Relaxed structures: La2RuSi

Films of La2RuSi with (11-20) faces were cut to different thicknesses. Each has the bulk's composition, and bare surfaces. Indices refer to the conventional cell of the ordered crystal (R3m). The in-plane lattice was held at the bulk's, and all atoms relaxed.

La2RuSi (R3m), relaxed in PBEsol:
{"group": "R3m", "cell": {"a": 4.18, "c": 22.49}, "sites": [["La", "3a", 0, 0, 0.1658], ["La", "3a", 0, 0, 0.999], ["Ru", "3a", 0, 0, 0.4157], ["Si", "3a", 0, 0, 0.7492]]}

The (11-20) surface of La2RuSi (R3m), 4.2 Å film, relaxed in r2SCAN:
8
Lattice="8.1505 0.067 0 -2.2371 6.9497 0 0 0 15.0899" pbc="T T F"
Si 4.394 5.386 6.149
La 3.638 2.22 6.518
La 6.87 3.518 6.636
Ru 5.905 0.687 6.868
Ru 4.786 4.162 8.222
La 5.751 6.993 8.454
La 2.519 5.694 8.572
Si 5.512 1.911 8.941

The (11-20) surface of La2RuSi (R3m), 4.2 Å film, relaxed in PBEsol:
8
Lattice="7.8755 -0.0001 0 -2.2184 6.8915 0 0 0 15.0899" pbc="T T F"
Si 4.209 5.277 6.142
La 3.432 2.219 6.556
La 6.652 3.361 6.61
Ru 5.715 0.654 6.849
Ru 4.606 4.099 8.241
La 2.323 5.665 8.534
La 5.543 6.807 8.48
Si 5.319 1.832 8.948

The (11-20) surface of La2RuSi (R3m), 6.3 Å film, relaxed in r2SCAN:
12
Lattice="8.1505 0.067 0 -2.2371 6.9497 0 0 0 17.1798" pbc="T T F"
La 3.747 1.931 6.257
Si 4.387 5.359 6.383
Ru 5.769 0.727 6.546
La 6.881 3.786 6.613
La 8.077 0.162 8.59
Si 5.635 1.887 8.59
Ru 4.817 4.181 8.59
La 2.322 5.597 8.59
Ru 5.769 0.727 10.634
La 6.881 3.786 10.567
Si 4.387 5.359 10.797
La 3.747 1.931 10.923

The (11-20) surface of La2RuSi (R3m), 6.3 Å film, relaxed in PBEsol:
12
Lattice="7.8755 -0.0001 0 -2.2184 6.8915 0 0 0 17.1798" pbc="T T F"
La 3.516 2.028 6.346
Si 4.19 5.225 6.373
Ru 5.617 0.668 6.571
La 6.677 3.595 6.603
La 7.823 0.036 8.59
Si 5.402 1.781 8.59
Ru 4.65 4.065 8.59
La 2.152 5.618 8.59
Ru 5.617 0.668 10.609
La 6.677 3.595 10.577
La 3.516 2.028 10.834
Si 4.19 5.225 10.807

The (11-20) surface of La2RuSi (R3m), 8.4 Å film, relaxed in r2SCAN:
16
Lattice="8.1505 0.067 0 -2.2371 6.9497 0 0 0 19.2697" pbc="T T F"
Si 4.409 5.401 6.269
La 3.572 2.222 6.564
La 6.961 3.353 6.6
Ru 5.962 0.738 6.65
Ru 4.815 4.21 8.265
La 8.111 0.089 8.486
La 2.252 5.823 8.499
Si 5.531 1.786 8.777
Si 4.412 5.261 10.493
La 3.37 2.348 10.77
La 6.992 3.564 10.783
Ru 5.933 0.735 11.005
Ru 4.843 4.212 12.619
La 2.454 5.697 12.705
La 5.843 6.828 12.67
Si 5.527 1.926 13.001

The (11-20) surface of La2RuSi (R3m), 8.4 Å film, relaxed in PBEsol:
16
Lattice="7.8755 -0.0001 0 -2.2184 6.8915 0 0 0 19.2697" pbc="T T F"
Si 4.226 5.278 6.252
La 3.387 2.181 6.588
La 6.736 3.284 6.63
Ru 5.743 0.655 6.677
Ru 4.615 4.124 8.293
La -0.008 0.027 8.49
La 2.109 5.738 8.485
Si 5.335 1.735 8.778
Si 4.226 5.181 10.491
La 3.218 2.292 10.785
La -1.118 3.473 10.78
Ru 5.725 0.678 10.977
Ru 4.634 4.101 12.593
La 5.627 6.73 12.64
La 2.278 5.627 12.682
Si 5.335 1.833 13.018

The (11-20) surface of La2RuSi (R3m), 10.4 Å film, relaxed in r2SCAN:
20
Lattice="8.1505 0.067 0 -2.2371 6.9497 0 0 0 21.3596" pbc="T T F"
La 3.65 1.951 6.269
Si 4.303 5.408 6.295
Ru 5.671 0.731 6.479
La 6.896 3.694 6.65
Ru 4.873 4.168 8.288
La 8.12 0.104 8.512
Si 5.612 1.812 8.602
La 2.352 5.715 8.593
Ru 5.942 0.715 10.68
La 3.478 2.371 10.68
La -1.086 3.474 10.68
Si 4.59 5.262 10.68
La 8.12 0.104 12.847
Si 5.612 1.812 12.758
La 2.352 5.715 12.767
Ru 4.873 4.168 13.072
La 6.896 3.694 14.71
Ru 5.671 0.731 14.881
La 3.65 1.951 15.09
Si 4.303 5.408 15.064

The (11-20) surface of La2RuSi (R3m), 10.4 Å film, relaxed in PBEsol:
20
Lattice="7.8755 -0.0001 0 -2.2184 6.8915 0 0 0 21.3596" pbc="T T F"
Si 4.136 5.305 6.321
La 3.455 1.965 6.359
Ru 5.503 0.689 6.514
La 6.698 3.551 6.685
Ru 4.638 4.08 8.34
La -0.001 0.044 8.557
Si 5.413 1.75 8.63
La 2.186 5.651 8.593
Ru 5.719 0.603 10.68
La 3.28 2.292 10.68
La -1.03 3.455 10.68
Si 4.393 5.138 10.68
Si 5.413 1.75 12.729
La -0.001 0.044 12.802
La 2.186 5.651 12.767
Ru 4.638 4.08 13.019
La 6.698 3.551 14.674
Ru 5.503 0.689 14.846
La 3.455 1.965 15.001
Si 4.136 5.305 15.039
